Relaxed structures: CaHCl

In CaHCl, one Ca atom in 8 was replaced by Na, Y or Lu. All runs used one cell of 24 atoms, in which the atoms and the lattice relaxed.

CaHCl (P4/nmm), relaxed in r2SCAN:
{"group": "P4/nmm", "origin": 2, "cell": {"a": 3.807, "c": 6.912}, "sites": [["Ca", "2c", 0.25, 0.25, 0.1914], ["Cl", "2c", 0.25, 0.25, 0.6532], ["H", "2a", 0.25, 0.75, 0]]}

CaHCl (P4/nmm), relaxed in PBEsol:
{"group": "P4/nmm", "origin": 2, "cell": {"a": 3.774, "c": 6.753}, "sites": [["Ca", "2c", 0.25, 0.25, 0.1937], ["Cl", "2c", 0.25, 0.25, 0.652], ["H", "2a", 0.25, 0.75, 0]]}

CaHCl (P4/nmm), relaxed in HISS:
{"group": "P4/nmm", "origin": 2, "cell": {"a": 3.811, "c": 6.896}, "sites": [["Ca", "2c", 0.25, 0.25, 0.1911], ["Cl", "2c", 0.25, 0.25, 0.653], ["H", "2a", 0.25, 0.75, 0]]}

Na substituting for Ca in CaHCl (P4/nmm), 1 in 8, spin-polarized, relaxed in r2SCAN:
{"group": "I4mm", "cell": {"a": 7.544, "c": 14.254}, "sites": [["Ca", "2a", 0, 0, 0.6007], ["Ca", "4b", 0, 0.5, 0.1024], ["Ca", "8c", 0.2499, 0.2499, 0.4013], ["Cl", "2a", 0, 0, 0.3299], ["Cl", "2a", 0, 0, 0.8299], ["Cl", "4b", 0, 0.5, 0.3247], ["Cl", "8c", 0.2463, 0.2463, 0.674], ["H", "8d", 0, 0.2519, 0.5002], ["H", "8d", 0, 0.2636, 0.9966], ["Na", "2a", 0, 0, 0.0971]]}

Na substituting for Ca in CaHCl (P4/nmm), 1 in 8, spin-polarized, relaxed in PBEsol:
{"group": "I4mm", "cell": {"a": 7.487, "c": 13.919}, "sites": [["Ca", "2a", 0, 0, 0.602], ["Ca", "4b", 0, 0.5, 0.1039], ["Ca", "8c", 0.2497, 0.2497, 0.3999], ["Cl", "2a", 0, 0, 0.3292], ["Cl", "2a", 0, 0, 0.8297], ["Cl", "4b", 0, 0.5, 0.3239], ["Cl", "8c", 0.2461, 0.2461, 0.6753], ["H", "8d", 0, 0.2521, 0.5004], ["H", "8d", 0, 0.2653, 0.9965], ["Na", "2a", 0, 0, 0.0951]]}

Na substituting for Ca in CaHCl (P4/nmm), 1 in 8, spin-polarized, relaxed in HSE06:
{"group": "I4mm", "cell": {"a": 7.485, "c": 14.916}, "sites": [["Ca", "2a", 0, 0, 0.6021], ["Ca", "4b", 0, 0.5, 0.0987], ["Ca", "8c", 0.2497, 0.2497, 0.9056], ["Cl", "2a", 0, 0, 0.3332], ["Cl", "2a", 0, 0, 0.8341], ["Cl", "4b", 0, 0.5, 0.3286], ["Cl", "8c", 0.2465, 0.2465, 0.6694], ["H", "8d", 0, 0.2434, 0.501], ["H", "8d", 0, 0.2694, 0.9957], ["Na", "2a", 0, 0, 0.0894]]}

Y substituting for Ca in CaHCl (P4/nmm), 1 in 8, spin-polarized, relaxed in r2SCAN:
{"group": "I4mm", "cell": {"a": 7.506, "c": 14.445}, "sites": [["Ca", "2a", 0, 0, 0.5947], ["Ca", "4b", 0, 0.5, 0.0957], ["Ca", "8c", 0.2488, 0.2488, 0.9065], ["Cl", "2a", 0, 0, 0.3366], ["Cl", "2a", 0, 0, 0.8121], ["Cl", "4b", 0, 0.5, 0.3305], ["Cl", "8c", 0.243, 0.243, 0.1712], ["H", "8d", 0, 0.2476, 0.0007], ["H", "8d", 0, 0.2532, 0.5022], ["Y", "2a", 0, 0, 0.0817]]}

Y substituting for Ca in CaHCl (P4/nmm), 1 in 8, spin-polarized, relaxed in PBEsol:
{"group": "I4mm", "cell": {"a": 7.456, "c": 13.896}, "sites": [["Ca", "2a", 0, 0, 0.5953], ["Ca", "4b", 0, 0.5, 0.0978], ["Ca", "8c", 0.2496, 0.2496, 0.9033], ["Cl", "2a", 0, 0, 0.3326], ["Cl", "2a", 0, 0, 0.8142], ["Cl", "4b", 0, 0.5, 0.3287], ["Cl", "8c", 0.2427, 0.2427, 0.1733], ["H", "8d", 0, 0.2432, 0.0008], ["H", "8d", 0, 0.2533, 0.5017], ["Y", "2a", 0, 0, 0.0885]]}

Y substituting for Ca in CaHCl (P4/nmm), 1 in 8, spin-polarized, relaxed in HISS:
{"group": "I4mm", "cell": {"a": 7.508, "c": 14.46}, "sites": [["Ca", "2a", 0, 0, 0.595], ["Ca", "4b", 0, 0.5, 0.0952], ["Ca", "8c", 0.249, 0.249, 0.9069], ["Cl", "2a", 0, 0, 0.3376], ["Cl", "2a", 0, 0, 0.8122], ["Cl", "4b", 0, 0.5, 0.3311], ["Cl", "8c", 0.2424, 0.2424, 0.1707], ["H", "8d", 0, 0.2479, 0.0003], ["H", "8d", 0, 0.2529, 0.5025], ["Y", "2a", 0, 0, 0.0807]]}

Y substituting for Ca in CaHCl (P4/nmm), 1 in 8, spin-polarized, relaxed in HSE06:
{"group": "I4mm", "cell": {"a": 7.435, "c": 15.419}, "sites": [["Ca", "2a", 0, 0, 0.5888], ["Ca", "4b", 0, 0.5, 0.0896], ["Ca", "8c", 0.2481, 0.2481, 0.9124], ["Cl", "2a", 0, 0, 0.3409], ["Cl", "2a", 0, 0, 0.8206], ["Cl", "4b", 0, 0.5, 0.3385], ["Cl", "8c", 0.2446, 0.2446, 0.1635], ["H", "8d", 0, 0.2475, 0.0015], ["H", "8d", 0, 0.2523, 0.5015], ["Y", "2a", 0, 0, 0.0781]]}

Lu substituting for Ca in CaHCl (P4/nmm), 1 in 8, spin-polarized, relaxed in r2SCAN:
{"group": "I4mm", "cell": {"a": 7.46, "c": 14.521}, "sites": [["Ca", "2a", 0, 0, 0.5954], ["Ca", "4b", 0, 0.5, 0.0963], ["Ca", "8c", 0.248, 0.248, 0.9079], ["Cl", "2a", 0, 0, 0.3378], ["Cl", "2a", 0, 0, 0.8071], ["Cl", "4b", 0, 0.5, 0.3314], ["Cl", "8c", 0.2378, 0.2378, 0.1691], ["H", "8d", 0, 0.2437, 0.002], ["H", "8d", 0, 0.2539, 0.503], ["Lu", "2a", 0, 0, 0.0767]]}

Lu substituting for Ca in CaHCl (P4/nmm), 1 in 8, spin-polarized, relaxed in PBEsol:
{"group": "I4mm", "cell": {"a": 7.418, "c": 13.936}, "sites": [["Ca", "2a", 0, 0, 0.5956], ["Ca", "4b", 0, 0.5, 0.0986], ["Ca", "8c", 0.2496, 0.2496, 0.9043], ["Cl", "2a", 0, 0, 0.3342], ["Cl", "2a", 0, 0, 0.8116], ["Cl", "4b", 0, 0.5, 0.3289], ["Cl", "8c", 0.238, 0.238, 0.1716], ["H", "8d", 0, 0.2389, 0.0015], ["H", "8d", 0, 0.2542, 0.5024], ["Lu", "2a", 0, 0, 0.0843]]}

Lu substituting for Ca in CaHCl (P4/nmm), 1 in 8, spin-polarized, relaxed in HISS:
{"group": "I4mm", "cell": {"a": 7.466, "c": 14.557}, "sites": [["Ca", "2a", 0, 0, 0.5957], ["Ca", "4b", 0, 0.5, 0.0958], ["Ca", "8c", 0.2482, 0.2482, 0.9084], ["Cl", "2a", 0, 0, 0.3386], ["Cl", "2a", 0, 0, 0.8063], ["Cl", "4b", 0, 0.5, 0.3322], ["Cl", "8c", 0.2378, 0.2378, 0.1686], ["H", "8d", 0, 0.2448, 0.0017], ["H", "8d", 0, 0.2536, 0.5032], ["Lu", "2a", 0, 0, 0.0758]]}

Lu substituting for Ca in CaHCl (P4/nmm), 1 in 8, spin-polarized, relaxed in HSE06:
{"group": "I4mm", "cell": {"a": 7.419, "c": 15.236}, "sites": [["Ca", "2a", 0, 0, 0.5921], ["Ca", "4b", 0, 0.5, 0.0914], ["Ca", "8c", 0.2476, 0.2476, 0.9121], ["Cl", "2a", 0, 0, 0.3407], ["Cl", "2a", 0, 0, 0.8118], ["Cl", "4b", 0, 0.5, 0.3377], ["Cl", "8c", 0.2391, 0.2391, 0.1637], ["H", "8d", 0, 0.2448, 0.0024], ["H", "8d", 0, 0.2527, 0.5026], ["Lu", "2a", 0, 0, 0.0741]]}
